Relaxed structures: SnTe

In SnTe, one Te atom in 16 was replaced by S, I or Bi. All runs used one cell of 32 atoms, in which the atoms and the lattice relaxed.

S substituting for Te in SnTe (Fm-3m), 1 in 16, relaxed in PBEsol (VASP):
{"group": "R3m", "cell": {"a": 17.712, "c": 10.901}, "sites": [["S", "3a", 0, 0, 0.0196], ["Sn", "3a", 0, 0, 0.4997], ["Sn", "9b", 0.076, 0.1521, 0.1536], ["Sn", "9b", 0.1667, 0.3334, 0.8331], ["Sn", "9b", 0.1679, 0.0839, 0.8299], ["Sn", "18c", 0.0021, 0.2518, 0.4971], ["Te", "9b", 0.0836, 0.1671, 0.6689], ["Te", "9b", 0.1671, 0.0835, 0.3372], ["Te", "9b", 0.1677, 0.3353, 0.3363], ["Te", "18c", 0.0001, 0.2493, 0.0034]]}

I substituting for Te in SnTe (Fm-3m), 1 in 16, relaxed in PBEsol (VASP):
{"group": "R3m", "cell": {"a": 17.672, "c": 11.151}, "sites": [["I", "3a", 0, 0, 0.0014], ["Sn", "3a", 0, 0, 0.501], ["Sn", "9b", 0.0863, 0.1726, 0.1736], ["Sn", "9b", 0.1667, 0.3333, 0.8344], ["Sn", "9b", 0.1723, 0.0862, 0.8287], ["Sn", "18c", 0.0833, 0.4165, 0.1678], ["Te", "9b", 0.0834, 0.1668, 0.6678], ["Te", "9b", 0.1667, 0.3334, 0.3348], ["Te", "9b", 0.1668, 0.0834, 0.3348], ["Te", "18c", 0, 0.2497, 0.0013]]}

Bi substituting for Te in SnTe (Fm-3m), 1 in 16, relaxed in PBEsol (VASP):
{"group": "Im-3m", "cell": {"a": 12.553}, "sites": [["Bi", "2a", 0, 0, 0], ["Sn", "8c", 0.25, 0.25, 0.25], ["Sn", "12d", 0, 0.25, 0.5], ["Sn", "12e", 0, 0, 0.2475], ["Te", "6b", 0, 0, 0.5], ["Te", "24h", 0, 0.2503, 0.2503]]}
